Crystal record: Mg2MoWSe8 (C2)

Mg2MoWSe8 was derived from MgWO4 (C2/c) by replacing O by Se, then replacing 50% of the W by Mo in an ordered pattern.

Structure relaxed by r2SCAN+rVV10 in our DFT code. Also run on that structure: the hybrid HSE06 (our DFT code). Relaxed separately: rVV10 (our DFT code) and SCAN+rVV10 (VASP).

Computing times, on virtual CPUs of a shared AMD EPYC server
Method | k-points | One run
r2SCAN+rVV10 (our DFT code) | 5×5×6 | 2.4 min on 2 CPUs
r2SCAN+rVV10 (VASP) | 5×5×6 | not given
rVV10 (our DFT code) | 5×5×6 | 2.7 min on 1 CPU
r2SCAN (VASP) | 5×5×6 | not given
SCAN+rVV10 (VASP) | 5×5×6 | not given
HSE06 (our DFT code) | 3×3×3 | 1.8 min on 2 CPUs
HSEsol (VASP) | 3×3×3 | not given
PBEsol+DMFT (w2dynamics) | 6×6×6 | not given
One run is the wall time to compute the 12-atom cell from scratch, at fixed geometry with those k-points, plus any analysis of its bands, orbitals and charges, which differs between methods. DMFT's k-points and times are for primitive cells, which can have fewer atoms, and one run covers its bands and all the iterations of its loop.

Spin-orbit coupling is left out of the properties listed below, though the crystal holds W. SCAN+rVV10 is the meta-GGA SCAN with nonlocal correlation for dispersion forces. SCAN+rVV10 typically makes a semiconductor's gap 0.8 eV too narrow.

The crystal is monoclinic, C2 (No. 5), with a = 7.423 Å, b = 15.607 Å, c = 6.227 Å, β = 124.8°. Its sites are Se 4c (0.247, 0.3141, 0.016), 4c (0.250, 0.1855, 0.481), 4c (0.223, 0.4523, 0.477), 4c (0.277, 0.0475, 0.022); Mg 2b (0, 0.0672, 1/2), 2a (0, 0.9323, 0); Mo 2b (0, 0.5929, 1/2); W 2a (0, 0.4087, 0). Mg has 6 Se at 2.67 to 2.70 Å; Mo has 6 Se at 2.30 to 2.80 Å; W has 6 Se at 2.31 to 2.78 Å.

Band gap (eV): r2SCAN+rVV10 gives 0.11, HSE06 gives 0.39, rVV10 gives 0.00, SCAN+rVV10 gives 0.11
Formation energy (eV/atom): r2SCAN+rVV10 gives −0.555, rVV10 gives −0.441, SCAN+rVV10 gives −0.497
Volume per atom (Å³): r2SCAN+rVV10 gives 24.68, rVV10 gives 25.33, SCAN+rVV10 gives 24.75

Dynamical mean-field theory (PBEsol+DMFT in w2dynamics; U = 3.2 eV and J = 0.53 eV on Mo d; a static U of 3 eV on Se p) describes the paramagnet at 600 K. Such results depend on U and J, and some true Mott insulators stay metals. The paramagnet is a semimetal, or has a gap too narrow to survive at this temperature. It has no large unscreened d moment.

At 0 K, r2SCAN+rVV10 finds it unstable, with imaginary vibration at the zone centre (down to 42i cm⁻¹).